KRbU2O6 (Fm-3m)

KRbU2O6 was modelled from RbUO3 (Pm-3m) by replacing 50% of the Rb by K in an ordered pattern.

How was it computed?
Our DFT code relaxed the cell in PBEsol, with our DFT code's soft PAW datasets, plane waves to 420 eV, Gaussian smearing of 0.02 eV. A copy was also relaxed with the hybrid HSE06 (VASP).

Computing times, on virtual CPUs of a shared AMD EPYC server
Method | k-points | One run
PBEsol (our DFT code) | 6×6×6 | 38 s on 1 CPU
r2SCAN (VASP) | 6×6×6 | not given
mTASK (VASP) | 6×6×6 | not given
PBE0 (VASP) | 3×3×3 | not given
HSE06 (VASP) | 3×3×3 | not given
One run is the wall time to compute the 10-atom cell from scratch, at fixed geometry with those k-points, plus any analysis of its bands, orbitals and charges, which differs between methods. Semilocal runs correct the energies, forces and stresses of PBE0 (VASP) and HSE06 (VASP) for a coarse k-mesh, and a single run's time leaves them out.

In compounds of U, Np and Pu the orbital moment opposes the spin and is usually the larger, so a spin moment doesn't compare with a measured moment. Spin-orbit coupling is strong in a 5f shell, and a method leaves it out unless its name or settings say otherwise. Spin-orbit coupling splits 5f bands by about 1 eV, so the gaps, masses and densities of states of a method without it are rough. PBEsol: Without a Hubbard U, the 5f levels lie too near the Fermi level, and PBEsol's volumes for magnetic 5f compounds are typically 4 to 5% below the measured ones. HSE06: A partly filled 5f shell can settle in one of several states, which need not be the lowest, nor the same in every cell. The HSE06 k-mesh is coarse, which can put its gap about 0.05 eV off. Bulk KRbU2O6 was computed with parallel spins. At its relaxed geometry under PBEsol, the lower of two antiparallel starts ends within 15 meV per magnetic atom, so the true order is left open.

Where are the atoms?
Cubic, Fm-3m (No. 225), with a = 8.596 Å
O 24d (0, 1/4, 1/4)
K 4a (0, 0, 0)
Rb 4b (0, 0, 1/2)
U 8c (1/4, 1/4, 1/4)

What does the calculation predict?
Method | Band gap (eV) | Formation energy (eV/atom) | Spin moment per atom (μB) | Volume per atom (Å³)
PBEsol | 0.29 | −2.870 | 0.20 | 15.88
HSE06 | 3.45 | −3.227 | 0.20 | 15.94

The PBEsol gap is so narrow that the bands may be crossed or inverted.

What is known of its stability?
At 0 K, PBEsol finds no imaginary vibration at the zone centre.